Magnetic moments of Rb3Gd2Cl9 (P-3m1)

The starting structure is that of Cs3Sb2Cl9 (P-3m1), with Sb replaced by Gd, and Cs replaced by Rb.

Method
VASP relaxed the atoms and the lattice in PBE+U, with PBE PAW potentials (Cl, Rb_sv, Gd), a 520 eV cutoff, Gaussian smearing of 0.05 eV, U = 6 eV on Gd f and 4×4×3 k-points along the computed cell's own vectors. The spins are collinear and spin–orbit coupling is left out, so no moment has an orbital part. An atom's moment is the part within a sphere round it, so the atoms' moments needn't add up to the cell's. In a test, a search of spin orders like the one below ended with antiparallel spins for three in four known antiferromagnets, and with parallel ones for seven in eight ferromagnets.

Computing times, on virtual CPUs of a shared server
Method | k-points | Work | Runs | Total CPU time
PBE+U (VASP) | 4×4×3 | 1 cell of 14 atoms, relaxed | 5 | 4.5 h
A total includes any relaxation, mostly from another method's geometry, and further runs for band edges, spin states, other properties or references, whose cells and meshes can differ.

A machine-learned potential finds that the relaxed structure, once disturbed, distorts and gains about 17 meV per atom or more. The PBE+U formation energy is against the pure elements, each relaxed by the same method. It includes the fitted corrections of Wang et al. (2021) that the Materials Project uses: −0.614 eV for each Cl. In a test on known compounds, such values lay typically 0.05 eV per atom from measured enthalpies, and over 0.18 in one case of ten. It doesn't show whether the crystal is stable against other compounds.

Results
Property | Method and value
Net spin moment of the 14-atom cell | PBE+U gives 14.00 μB
Formation energy | PBE+U gives −2.568 eV/atom
Volume | PBE+U gives 34.11 Å³ per atom

In PBE+U the state given has parallel spins, and a gap at the computed k-points. Its spins started with sizes of 7 μB on Gd. The crystal was first relaxed from a start with parallel spins, and two other patterns of signs were then tried at that geometry. The first state is the one given. The nearest other had antiparallel spins that cancel, and lay within 1 meV per atom of Gd of it, above or below. So small a difference leaves the true order open. The relaxation kept the symmetry of the atoms and their starting spins. Any distortions of under 0.02 Å were then averaged out.

Structure
The crystal is trigonal, P-3m1 (No. 164), with a = 7.573 Å, c = 9.616 Å. These and the sites are of the conventional cell, and the computed one has 14 atoms.

Element | Site | Position | Spin moment in PBE+U (μB)
Cl | 6i | 0.3348, 0.1674, 0.3232 | −0.02
Cl | 3e | 0, 1/2, 0 | −0.01
Rb | 2d | 1/3, 2/3, 0.3756 | 0.00
Rb | 1a | 0, 0, 0 | 0.00
Gd | 2d | 2/3, 1/3, 0.1785 | 6.85